Relaxed structures: VSn2S3Se3

In VSn2S3Se3, every V atom was replaced by Nb or Ta. Each began in the structure of VSn2S3Se3, and the atoms and the lattice relaxed within its symmetry.

NbSn2S3Se3 (P3m1), relaxed in PBE+D3(BJ) (VASP):
{"group": "P3m1", "cell": {"a": 3.626, "c": 17.694}, "sites": [["Nb", "1a", 0, 0, 0.0037], ["S", "1b", "1/3", "2/3", 0.4158], ["S", "1c", "2/3", "1/3", 0.2469], ["S", "1c", "2/3", "1/3", 0.5771], ["Se", "1b", "1/3", "2/3", 0.0937], ["Se", "1b", "1/3", "2/3", 0.7558], ["Se", "1c", "2/3", "1/3", 0.9135], ["Sn", "1a", 0, 0, 0.3315], ["Sn", "1a", 0, 0, 0.6619]]}

TaSn2S3Se3 (P3m1), held on the lattice of VSn2S3Se3, relaxed in PBE+D3(BJ) (VASP):
{"group": "P3m1", "cell": {"a": 3.618, "c": 17.462}, "sites": [["S", "1b", "1/3", "2/3", 0.4182], ["S", "1c", "2/3", "1/3", 0.2472], ["S", "1c", "2/3", "1/3", 0.5744], ["Se", "1b", "1/3", "2/3", 0.0948], ["Se", "1b", "1/3", "2/3", 0.7552], ["Se", "1c", "2/3", "1/3", 0.913], ["Sn", "1a", 0, 0, 0.3329], ["Sn", "1a", 0, 0, 0.6601], ["Ta", "1a", 0, 0, 0.004]]}
